Al3P3As8 (P-6)

This crystal was built from Al3V3N8 (P-6; itself made from Si3N4 by substitution) by replacing N by As, then replacing V by P.

Method
The geometry is from PBEsol (Quantum ESPRESSO, 50 Ry cutoff) under symmetry constraints. Values from the machine-learned potential PET-OMat-S follow a separate relaxation.

Computing times, on virtual CPUs of a shared server
Method | k-points | One run
PBEsol (Quantum ESPRESSO) | 4×4×8 | 1.8 min on 8 CPUs
PET-OMat-S | n/a | under 1 s on 1 CPU
One run is the wall time to compute the 14-atom cell from scratch, at fixed geometry with those k-points, plus any analysis of its bands, orbitals and charges, which differs between methods.

A machine-learned potential finds that this structure, once disturbed, distorts and gains at least 87 meV per atom. The density of states is a broadened average over interpolated bands, and can be 20% or more from the value at the Fermi level itself. The formation energy's elemental references include orthorhombic P.

Structure
The crystal is hexagonal (P-6). Its primitive cell in extended XYZ format, in Å:
14
Lattice="10.5314 0 0 -5.2657 9.1205 0 0 0 3.6224" pbc="T T T"
As 0 6.08 1.811
As 5.266 3.04 0
As -3.31 6.116 1.811
As -2.088 8.909 0
As 3.493 6.474 0
As 1.624 3.196 1.811
As -1.406 2.858 0
As 1.686 8.929 1.811
Al 3.019 2.315 0
Al 5.761 5.349 0
Al 7.017 1.457 0
P -0.604 8.495 1.811
P -1.79 4.35 1.811
P 2.393 5.395 1.811

Properties
Property | PBEsol | PET-OMat-S
Formation energy (eV/atom) | 0.138 | 0.096
Volume per atom (Å³) | 24.85 | 26.17
Density of states within 0.4 eV of E_F (states/eV per atom) | 0.29 | n/a

It has no band gap in PBEsol.

Stability
At 0 K, PET-OMat-S finds it unstable, with imaginary vibration at the zone centre (down to 122i cm⁻¹). In PBEsol it is unstable against its elements.